Computed properties of Zr2VAl3 (R-3m)

The starting structure is a calculated one from the Alexandria database (agm005848749).

PBEsol: plane-wave DFT (our DFT code), gave the structure
HSE06: hybrid DFT (our DFT code), at the PBEsol geometry
r2SCAN+SOC: meta-GGA DFT (VASP), at the PBEsol geometry
r2SCAN: meta-GGA DFT (VASP), at the PBEsol geometry

Computing times, on virtual CPUs of a shared Intel Xeon server
Method | k-points | One run
PBEsol (our DFT code) | 9×9×9 | 81 s on 1 CPU
r2SCAN (VASP) | 9×9×9 | not given
r2SCAN+SOC (VASP) | 9×9×9 | not given
HSE06 (our DFT code) | 9×9×9 | 98 s on 12 CPUs
One run is the wall time to compute the 6-atom cell from scratch, at fixed geometry with those k-points, plus any analysis of its bands, orbitals and charges, which differs between methods.

HSE06 tends to make a metal's bands too wide and its moments too large, so a GGA is often nearer to measurement. The density of states is a broadened average over interpolated bands, and can be 20% or more from the value at the Fermi level itself. The spins were started parallel.

The crystal is trigonal, R-3m (No. 166, hexagonal axes), with a = 5.279 Å, c = 12.870 Å. Its sites are Al 9d (0, 1/2, 1/2); V 3a (0, 0, 0); Zr 6c (0, 0, 0.3713).

Formation energy (eV/atom): PBEsol gives −0.408
Spin moment per atom (μB): PBEsol gives 0.00, HSE06 gives 0.30, r2SCAN+SOC gives 0.18, r2SCAN gives 0.19
Volume per atom (Å³): PBEsol gives 17.25
Bulk modulus (GPa): PBEsol gives 127
Density of states within 0.4 eV of E_F (states/eV per atom): PBEsol gives 0.91, HSE06 gives 0.48, r2SCAN+SOC gives 0.74, r2SCAN gives 0.74
Shear modulus (GPa): PBEsol gives 85
Debye temperature from elasticity (K): PBEsol gives 523

It has no band gap in PBEsol, and the states at the Fermi level are mainly Zr d and V d. It has none in HSE06 either. r2SCAN-L in the program VASP has no result, as it failed a test of convergence.

A sample of this composition has been made, with a cell that fits P63/mmc (Gießelmann et al., 2025).

At 0 K, PBEsol finds no imaginary vibration at the zone centre. In PBEsol an antiparallel order lies 47 meV per V atom lower.